Relaxed structures: TiNi2Si2

One point defect at a time was put into TiNi2Si2: Ti-on-Si antisite; Ni vacancy; C interstitial. The perfect cell has 25 atoms. Its lattice was held, and the atoms relaxed.

A neutral Ti-on-Si antisite in TiNi2Si2 (I4/mmm), 25-atom cell, relaxed in r2SCAN:
{"group": "I4", "cell": {"a": 8.026, "c": 9.879}, "sites": [["Ni", "4b", 0, 0.5, 0.1539], ["Ni", "8c", 0.0955, 0.7987, 0.1558], ["Ni", "8c", 0.1042, 0.7945, 0.6396], ["Si", "2a", 0, 0, 0.0167], ["Si", "8c", 0.1017, 0.3067, 0.5142], ["Si", "8c", 0.1066, 0.3014, 0.2869], ["Ti", "2a", 0, 0, 0.3999], ["Ti", "2a", 0, 0, 0.7753], ["Ti", "8c", 0.1012, 0.3026, 0.9036]]}

A neutral Ti-on-Si antisite in TiNi2Si2 (I4/mmm), 25-atom cell, relaxed in PBEsol:
{"group": "I4", "cell": {"a": 7.989, "c": 9.885}, "sites": [["Ni", "4b", 0, 0.5, 0.1539], ["Ni", "8c", 0.0956, 0.7985, 0.1558], ["Ni", "8c", 0.1037, 0.7955, 0.6397], ["Si", "2a", 0, 0, 0.0169], ["Si", "8c", 0.1018, 0.307, 0.5136], ["Si", "8c", 0.1069, 0.3016, 0.2871], ["Ti", "2a", 0, 0, 0.3996], ["Ti", "2a", 0, 0, 0.7771], ["Ti", "8c", 0.1013, 0.3025, 0.9034]]}

A neutral Ni vacancy in TiNi2Si2 (I4/mmm), 25-atom cell, relaxed in r2SCAN:
{"group": "I-4", "cell": {"a": 8.026, "c": 9.879}, "sites": [["Ni", "2a", 0, 0, 0], ["Ni", "8g", 0.1004, 0.3038, 0.4988], ["Ni", "8g", 0.1058, 0.2998, 0.0022], ["Si", "4f", 0, 0.5, 0.635], ["Si", "8g", 0.0914, 0.8197, 0.3727], ["Si", "8g", 0.0987, 0.7993, 0.1388], ["Ti", "2c", 0, 0.5, 0.25], ["Ti", "8g", 0.1034, 0.7977, 0.7537]]}

A neutral Ni vacancy in TiNi2Si2 (I4/mmm), 25-atom cell, relaxed in PBEsol:
{"group": "I-4", "cell": {"a": 7.989, "c": 9.885}, "sites": [["Ni", "2a", 0, 0, 0], ["Ni", "8g", 0.1006, 0.3048, 0.4978], ["Ni", "8g", 0.1063, 0.2996, 0.0031], ["Si", "4f", 0, 0.5, 0.6352], ["Si", "8g", 0.0901, 0.8238, 0.3741], ["Si", "8g", 0.0986, 0.7999, 0.1402], ["Ti", "2c", 0, 0.5, 0.25], ["Ti", "8g", 0.104, 0.7966, 0.7543]]}

A neutral C interstitial in TiNi2Si2 (I4/mmm), 25-atom cell, relaxed in r2SCAN:
26
Lattice="-5.3843 -1.7948 4.9397 -1.7948 5.3843 4.9397 -5.3843 -1.7948 -4.9397" pbc="T T T"
Ni -7.147 -1.776 -2.505
Ni -5.381 -0.003 -2.324
Ti -3.593 0.022 0.038
Ti -7.183 0.225 0.065
C -7.147 -1.776 0.279
Si -9.036 -1.778 1.224
Si -8.983 1.816 1.173
Si -5.352 1.814 1.218
Si -1.721 1.811 1.173
Ni -7.147 -1.776 2.418
Ni -8.96 0.014 2.524
Ni -5.317 0.023 2.526
Ni -7.171 1.794 2.546
Ni -3.533 1.833 2.546
Ni -5.387 3.605 2.526
Si -7.12 -0.038 3.838
Si -3.584 3.665 3.838
Si -10.736 0.019 3.888
Si -3.505 0.055 3.877
Si -7.199 3.572 3.877
Ti -8.905 1.608 5.005
Ti -12.495 1.81 4.977
Ti -5.352 1.814 4.969
Si -7.052 3.61 6.164
Ni -7.128 1.819 7.463
Ni -5.323 3.63 7.556

A neutral C interstitial in TiNi2Si2 (I4/mmm), 25-atom cell, relaxed in PBEsol:
26
Lattice="-5.3593 -1.7864 4.9427 -1.7864 5.3593 4.9427 -5.3593 -1.7864 -4.9427" pbc="T T T"
Ni -7.114 -1.768 -2.53
Ni -5.367 -0.005 -2.311
Si -8.822 -1.723 -1.052
Ti -3.574 0.019 0.037
Ti -7.149 0.226 0.069
C -7.114 -1.768 0.283
Si -9.019 -1.775 1.225
Si -8.947 1.798 1.163
Si -5.327 1.805 1.224
Si -1.707 1.813 1.163
Ni -7.114 -1.768 2.381
Ni -8.923 0.007 2.528
Ni -5.281 0.024 2.541
Ni -7.144 1.781 2.544
Ni -3.51 1.83 2.544
Ni -5.373 3.586 2.541
Si -7.089 -0.049 3.836
Si -3.565 3.66 3.836
Si -10.686 0.019 3.903
Si -7.192 3.547 3.891
Ti -8.864 1.598 5.011
Ti -12.44 1.805 4.98
Ti -5.327 1.805 4.96
Si -6.995 3.6 6.167
Ni -7.09 1.817 7.47
Ni -5.287 3.616 7.575
